Relaxed structures: ZrSi

Shear strain was applied to ZrSi between [010] and [100]. The strain is the decrease of the right angle between them, in hundredths of a radian. Only the atoms relaxed in the strained cells.

ZrSi (Pnma), +1.12% shear strain between [010] and [100], relaxed in PBEsol (VASP):
{"group": "P2_1/c", "cell": {"a": 3.775, "b": 5.28, "c": 6.948, "beta": 90.64}, "sites": [["Si", "4e", 0.2499, 0.6382, 0.9574], ["Zr", "4e", 0.2502, 0.1254, 0.8242]]}

ZrSi (Pnma), +2.25% shear strain between [010] and [100], relaxed in PBEsol (VASP):
{"group": "P2_1/c", "cell": {"a": 3.775, "b": 5.28, "c": 6.949, "beta": 91.29}, "sites": [["Si", "4e", 0.2499, 0.6381, 0.9574], ["Zr", "4e", 0.2503, 0.1253, 0.8243]]}

ZrSi (Pnma), +3.38% shear strain between [010] and [100], relaxed in PBEsol (VASP):
{"group": "P2_1/c", "cell": {"a": 3.775, "b": 5.28, "c": 6.949, "beta": 91.94}, "sites": [["Si", "4e", 0.2498, 0.6379, 0.9575], ["Zr", "4e", 0.2505, 0.1251, 0.8243]]}
